Relaxed structures: CrMn2Co

In CrMn2Co, one Co atom in 8 was replaced by Fe, Ni or Zn. All runs used one cell of 32 atoms, in which the atoms and the lattice relaxed.

CrMn2Co (Fm-3m), spin-polarized, relaxed in r2SCAN (doubtful):
{"group": "Fm-3m", "cell": {"a": 5.88}, "sites": [["Co", "4b", 0, 0, 0.5], ["Cr", "4a", 0, 0, 0], ["Mn", "8c", 0.25, 0.25, 0.25]]}

Fe substituting for Co in CrMn2Co (Fm-3m), 1 in 8, spin-polarized, relaxed in r2SCAN (doubtful):
{"group": "Fm-3m", "cell": {"a": 11.74}, "sites": [["Co", "4a", 0, 0, 0], ["Co", "24d", 0, 0.25, 0.25], ["Cr", "8c", 0.25, 0.25, 0.25], ["Cr", "24e", 0, 0, 0.2499], ["Fe", "4b", 0, 0, 0.5], ["Mn", "32f", 0.1246, 0.1246, 0.3754], ["Mn", "32f", 0.125, 0.125, 0.125]]}

Fe substituting for Co in CrMn2Co (Fm-3m), 1 in 8, spin-polarized, relaxed in PBEsol (doubtful):
{"group": "Fm-3m", "cell": {"a": 11.256}, "sites": [["Co", "4a", 0, 0, 0], ["Co", "24d", 0, 0.25, 0.25], ["Cr", "8c", 0.25, 0.25, 0.25], ["Cr", "24e", 0, 0, 0.2499], ["Fe", "4b", 0, 0, 0.5], ["Mn", "32f", 0.1247, 0.1247, 0.3753], ["Mn", "32f", 0.1251, 0.1251, 0.1251]]}

Ni substituting for Co in CrMn2Co (Fm-3m), 1 in 8, spin-polarized, relaxed in r2SCAN (doubtful):
{"group": "Fm-3m", "cell": {"a": 11.784}, "sites": [["Co", "4a", 0, 0, 0], ["Co", "24d", 0, 0.25, 0.25], ["Cr", "8c", 0.25, 0.25, 0.25], ["Cr", "24e", 0, 0, 0.2509], ["Mn", "32f", 0.125, 0.125, 0.125], ["Mn", "32f", 0.1259, 0.1259, 0.3741], ["Ni", "4b", 0, 0, 0.5]]}

Ni substituting for Co in CrMn2Co (Fm-3m), 1 in 8, spin-polarized, relaxed in PBEsol (doubtful):
{"group": "Fm-3m", "cell": {"a": 11.269}, "sites": [["Co", "4a", 0, 0, 0], ["Co", "24d", 0, 0.25, 0.25], ["Cr", "8c", 0.25, 0.25, 0.25], ["Cr", "24e", 0, 0, 0.2507], ["Mn", "32f", 0.1249, 0.1249, 0.1249], ["Mn", "32f", 0.1257, 0.1257, 0.3743], ["Ni", "4b", 0, 0, 0.5]]}

Zn substituting for Co in CrMn2Co (Fm-3m), 1 in 8, spin-polarized, relaxed in r2SCAN (doubtful):
{"group": "Fm-3m", "cell": {"a": 11.82}, "sites": [["Co", "4a", 0, 0, 0], ["Co", "24d", 0, 0.25, 0.25], ["Cr", "8c", 0.25, 0.25, 0.25], ["Cr", "24e", 0, 0, 0.2491], ["Mn", "32f", 0.1246, 0.1246, 0.1246], ["Mn", "32f", 0.1267, 0.1267, 0.3733], ["Zn", "4b", 0, 0, 0.5]]}

Zn substituting for Co in CrMn2Co (Fm-3m), 1 in 8, spin-polarized, relaxed in PBEsol (doubtful):
{"group": "Fm-3m", "cell": {"a": 11.285}, "sites": [["Co", "4a", 0, 0, 0], ["Co", "24d", 0, 0.25, 0.25], ["Cr", "8c", 0.25, 0.25, 0.25], ["Cr", "24e", 0, 0, 0.2498], ["Mn", "32f", 0.1248, 0.1248, 0.1248], ["Mn", "32f", 0.1263, 0.1263, 0.3737], ["Zn", "4b", 0, 0, 0.5]]}
